Relaxed structures: In3Al2As2Sb3

One point defect at a time was put into In3Al2As2Sb3: In-on-Al antisite (next to 2 As and 2 Sb); Sb-on-In antisite (site 2 of 3). The perfect cell has 30 atoms. Its lattice was held, and the atoms relaxed.

A neutral In-on-Al antisite (next to 2 As and 2 Sb) in In3Al2As2Sb3 (Imm2), 30-atom cell, relaxed in PBE (VASP):
30
Lattice="4.4353 4.4566 0 8.8706 -4.4566 0 -2.2176 -2.2283 -15.716" pbc="T T T"
Sb 4.436 -2.35 -14.047
Sb 8.871 -2.228 -13.959
Sb 0 -2.106 -14.047
In 4.435 0 -12.488
Al 4.469 -4.482 -12.429
Al 8.837 -4.431 -12.429
As 6.653 -4.457 -11.127
As 2.103 -0.001 -11.072
As 6.768 0.001 -11.072
In 2.218 -2.228 -9.564
In 6.678 -2.238 -9.58
In 11.063 -2.218 -9.58
Sb 4.449 -2.218 -7.838
Sb 8.871 -2.228 -7.806
Sb 4.421 2.218 -7.838
Al 0.003 -0.012 -6.317
Al 4.435 0 -6.321
Al 8.868 0.012 -6.317
Sb 2.222 -0.008 -4.799
Sb 6.648 0.008 -4.799
Sb 11.088 0 -4.796
In 6.649 -2.222 -3.065
In 2.221 2.222 -3.065
In 6.653 2.228 -3.059
As 8.871 -2.228 -1.554
As 4.431 -2.241 -1.542
As 4.44 2.241 -1.542
In 4.435 0 -0.059
In 8.847 -4.444 -0.029
In 8.895 -0.013 -0.029

A neutral Sb-on-In antisite (site 2 of 3) in In3Al2As2Sb3 (Imm2), 30-atom cell, relaxed in PBE (VASP):
30
Lattice="4.4353 4.4566 0 8.8706 -4.4566 0 -2.2176 -2.2283 -15.716" pbc="T T T"
In 2.26 -2.234 -15.685
In 6.611 -2.223 -15.685
In 2.218 2.228 -15.661
Sb 0.022 -2.214 -13.95
Sb 4.435 -2.228 -13.899
Sb 8.848 -2.243 -13.95
Al 4.435 -4.475 -12.434
Al 0 0 -12.434
Al 4.435 0.019 -12.434
As 6.653 -4.468 -11.159
As 2.218 0.012 -11.159
As 6.653 0 -11.153
In 2.23 -2.218 -9.638
In 6.64 -2.238 -9.638
In 2.218 2.228 -9.626
Sb 4.435 -2.228 -7.866
Sb 8.862 -2.224 -7.885
Sb 4.444 2.224 -7.885
Al 0 0 -6.396
Al 4.473 0.008 -6.366
Al 8.832 -0.008 -6.366
Sb 2.227 -0.022 -4.885
Sb 11.079 0.022 -4.885
Sb 6.653 0 -4.786
In 6.596 -2.252 -3.049
Sb 2.218 2.228 -2.99
In 6.71 2.252 -3.049
As 4.435 -2.228 -1.493
As 8.723 -2.235 -1.455
As 4.583 2.235 -1.455
